Relaxed structures: TiRhPt

In TiRhPt, every Ti atom was replaced by Zr, Hf or Ta. Each began in the structure of TiRhPt, and the atoms and the lattice relaxed within its symmetry.

TiRhPt (P63/mmc), relaxed in PBEsol (our DFT code):
{"group": "P6_3/mmc", "cell": {"a": 4.315, "c": 5.394}, "sites": [["Pt", "2a", 0, 0, 0], ["Rh", "2d", "1/3", "2/3", 0.75], ["Ti", "2c", "1/3", "2/3", 0.25]]}

TiRhPt (P63/mmc), relaxed in vdW-DF-cx (VASP):
{"group": "P6_3/mmc", "cell": {"a": 4.323, "c": 5.405}, "sites": [["Pt", "2a", 0, 0, 0], ["Rh", "2d", "1/3", "2/3", 0.75], ["Ti", "2c", "1/3", "2/3", 0.25]]}

TiRhPt (P63/mmc), relaxed in OFR2 (VASP):
{"group": "P6_3/mmc", "cell": {"a": 4.323, "c": 5.404}, "sites": [["Pt", "2a", 0, 0, 0], ["Rh", "2d", "1/3", "2/3", 0.75], ["Ti", "2c", "1/3", "2/3", 0.25]]}

TiRhPt (P63/mmc), relaxed in revTPSS (VASP):
{"group": "P6_3/mmc", "cell": {"a": 4.328, "c": 5.38}, "sites": [["Pt", "2a", 0, 0, 0], ["Rh", "2d", "1/3", "2/3", 0.75], ["Ti", "2c", "1/3", "2/3", 0.25]]}

TiRhPt (P63/mmc), relaxed in HSE12s (our DFT code):
{"group": "P6_3/mmc", "cell": {"a": 4.312, "c": 5.401}, "sites": [["Pt", "2a", 0, 0, 0], ["Rh", "2d", "1/3", "2/3", 0.75], ["Ti", "2c", "1/3", "2/3", 0.25]]}

TiRhPt (P63/mmc), relaxed in HSE06 (our DFT code):
{"group": "P6_3/mmc", "cell": {"a": 4.321, "c": 5.413}, "sites": [["Pt", "2a", 0, 0, 0], ["Rh", "2d", "1/3", "2/3", 0.75], ["Ti", "2c", "1/3", "2/3", 0.25]]}

ZrRhPt (P63/mmc), relaxed in PBEsol (our DFT code):
{"group": "P6_3/mmc", "cell": {"a": 4.521, "c": 5.491}, "sites": [["Pt", "2a", 0, 0, 0], ["Rh", "2d", "1/3", "2/3", 0.75], ["Zr", "2c", "1/3", "2/3", 0.25]]}

ZrRhPt (P63/mmc), relaxed in vdW-DF-cx (VASP):
{"group": "P6_3/mmc", "cell": {"a": 4.531, "c": 5.503}, "sites": [["Pt", "2a", 0, 0, 0], ["Rh", "2d", "1/3", "2/3", 0.75], ["Zr", "2c", "1/3", "2/3", 0.25]]}

ZrRhPt (P63/mmc), relaxed in OFR2 (VASP):
{"group": "P6_3/mmc", "cell": {"a": 4.53, "c": 5.505}, "sites": [["Pt", "2a", 0, 0, 0], ["Rh", "2d", "1/3", "2/3", 0.75], ["Zr", "2c", "1/3", "2/3", 0.25]]}

ZrRhPt (P63/mmc), relaxed in revTPSS (VASP):
{"group": "P6_3/mmc", "cell": {"a": 4.531, "c": 5.497}, "sites": [["Pt", "2a", 0, 0, 0], ["Rh", "2d", "1/3", "2/3", 0.75], ["Zr", "2c", "1/3", "2/3", 0.25]]}

ZrRhPt (P63/mmc), relaxed in HSE12s (our DFT code):
{"group": "P6_3/mmc", "cell": {"a": 4.526, "c": 5.507}, "sites": [["Pt", "2a", 0, 0, 0], ["Rh", "2d", "1/3", "2/3", 0.75], ["Zr", "2c", "1/3", "2/3", 0.25]]}

ZrRhPt (P63/mmc), relaxed in HSE06 (our DFT code):
{"group": "P6_3/mmc", "cell": {"a": 4.533, "c": 5.516}, "sites": [["Pt", "2a", 0, 0, 0], ["Rh", "2d", "1/3", "2/3", 0.75], ["Zr", "2c", "1/3", "2/3", 0.25]]}

HfRhPt (P63/mmc), relaxed in PBEsol (our DFT code):
{"group": "P6_3/mmc", "cell": {"a": 4.504, "c": 5.471}, "sites": [["Hf", "2c", "1/3", "2/3", 0.25], ["Pt", "2a", 0, 0, 0], ["Rh", "2d", "1/3", "2/3", 0.75]]}

HfRhPt (P63/mmc), relaxed in vdW-DF-cx (VASP):
{"group": "P6_3/mmc", "cell": {"a": 4.505, "c": 5.477}, "sites": [["Hf", "2c", "1/3", "2/3", 0.25], ["Pt", "2a", 0, 0, 0], ["Rh", "2d", "1/3", "2/3", 0.75]]}

HfRhPt (P63/mmc), relaxed in OFR2 (VASP):
{"group": "P6_3/mmc", "cell": {"a": 4.499, "c": 5.474}, "sites": [["Hf", "2c", "1/3", "2/3", 0.25], ["Pt", "2a", 0, 0, 0], ["Rh", "2d", "1/3", "2/3", 0.75]]}

HfRhPt (P63/mmc), relaxed in revTPSS (VASP):
{"group": "P6_3/mmc", "cell": {"a": 4.5, "c": 5.467}, "sites": [["Hf", "2c", "1/3", "2/3", 0.25], ["Pt", "2a", 0, 0, 0], ["Rh", "2d", "1/3", "2/3", 0.75]]}

HfRhPt (P63/mmc), relaxed in HSE12s (our DFT code):
{"group": "P6_3/mmc", "cell": {"a": 4.516, "c": 5.49}, "sites": [["Hf", "2c", "1/3", "2/3", 0.25], ["Pt", "2a", 0, 0, 0], ["Rh", "2d", "1/3", "2/3", 0.75]]}

HfRhPt (P63/mmc), relaxed in HSE06 (our DFT code):
{"group": "P6_3/mmc", "cell": {"a": 4.523, "c": 5.498}, "sites": [["Hf", "2c", "1/3", "2/3", 0.25], ["Pt", "2a", 0, 0, 0], ["Rh", "2d", "1/3", "2/3", 0.75]]}

TaRhPt (P63/mmc), relaxed in PBEsol (our DFT code):
{"group": "P6_3/mmc", "cell": {"a": 4.433, "c": 5.404}, "sites": [["Pt", "2a", 0, 0, 0], ["Rh", "2d", "1/3", "2/3", 0.75], ["Ta", "2c", "1/3", "2/3", 0.25]]}

TaRhPt (P63/mmc), relaxed in vdW-DF-cx (VASP):
{"group": "P6_3/mmc", "cell": {"a": 4.443, "c": 5.415}, "sites": [["Pt", "2a", 0, 0, 0], ["Rh", "2d", "1/3", "2/3", 0.75], ["Ta", "2c", "1/3", "2/3", 0.25]]}

TaRhPt (P63/mmc), relaxed in OFR2 (VASP):
{"group": "P6_3/mmc", "cell": {"a": 4.439, "c": 5.412}, "sites": [["Pt", "2a", 0, 0, 0], ["Rh", "2d", "1/3", "2/3", 0.75], ["Ta", "2c", "1/3", "2/3", 0.25]]}

TaRhPt (P63/mmc), relaxed in revTPSS (VASP):
{"group": "P6_3/mmc", "cell": {"a": 4.438, "c": 5.406}, "sites": [["Pt", "2a", 0, 0, 0], ["Rh", "2d", "1/3", "2/3", 0.75], ["Ta", "2c", "1/3", "2/3", 0.25]]}

TaRhPt (P63/mmc), relaxed in HSE12s (our DFT code):
{"group": "P6_3/mmc", "cell": {"a": 4.427, "c": 5.414}, "sites": [["Pt", "2a", 0, 0, 0], ["Rh", "2d", "1/3", "2/3", 0.75], ["Ta", "2c", "1/3", "2/3", 0.25]]}

TaRhPt (P63/mmc), relaxed in HSE06 (our DFT code):
{"group": "P6_3/mmc", "cell": {"a": 4.435, "c": 5.427}, "sites": [["Pt", "2a", 0, 0, 0], ["Rh", "2d", "1/3", "2/3", 0.75], ["Ta", "2c", "1/3", "2/3", 0.25]]}

ZrRhPt (P63/mmc), held on the lattice of TiRhPt, relaxed in r2SCAN (our DFT code):
{"group": "P6_3/mmc", "cell": {"a": 4.337, "c": 5.428}, "sites": [["Pt", "2a", 0, 0, 0], ["Rh", "2d", "1/3", "2/3", 0.75], ["Zr", "2c", "1/3", "2/3", 0.25]]}

ZrRhPt (P63/mmc), held on the lattice of TiRhPt, relaxed in PBEsol (our DFT code):
{"group": "P6_3/mmc", "cell": {"a": 4.315, "c": 5.394}, "sites": [["Pt", "2a", 0, 0, 0], ["Rh", "2d", "1/3", "2/3", 0.75], ["Zr", "2c", "1/3", "2/3", 0.25]]}

ZrRhPt (P63/mmc), held on the lattice of TiRhPt, relaxed in vdW-DF-cx (VASP):
{"group": "P6_3/mmc", "cell": {"a": 4.324, "c": 5.404}, "sites": [["Pt", "2a", 0, 0, 0], ["Rh", "2d", "1/3", "2/3", 0.75], ["Zr", "2c", "1/3", "2/3", 0.25]]}

ZrRhPt (P63/mmc), held on the lattice of TiRhPt, relaxed in OFR2 (VASP):
{"group": "P6_3/mmc", "cell": {"a": 4.323, "c": 5.404}, "sites": [["Pt", "2a", 0, 0, 0], ["Rh", "2d", "1/3", "2/3", 0.75], ["Zr", "2c", "1/3", "2/3", 0.25]]}

ZrRhPt (P63/mmc), held on the lattice of TiRhPt, relaxed in revTPSS (VASP):
{"group": "P6_3/mmc", "cell": {"a": 4.327, "c": 5.38}, "sites": [["Pt", "2a", 0, 0, 0], ["Rh", "2d", "1/3", "2/3", 0.75], ["Zr", "2c", "1/3", "2/3", 0.25]]}

ZrRhPt (P63/mmc), held on the lattice of TiRhPt, relaxed in HSE12s (our DFT code):
{"group": "P6_3/mmc", "cell": {"a": 4.312, "c": 5.4}, "sites": [["Pt", "2a", 0, 0, 0], ["Rh", "2d", "1/3", "2/3", 0.75], ["Zr", "2c", "1/3", "2/3", 0.25]]}

ZrRhPt (P63/mmc), held on the lattice of TiRhPt, relaxed in HSE06 (our DFT code):
{"group": "P6_3/mmc", "cell": {"a": 4.322, "c": 5.412}, "sites": [["Pt", "2a", 0, 0, 0], ["Rh", "2d", "1/3", "2/3", 0.75], ["Zr", "2c", "1/3", "2/3", 0.25]]}
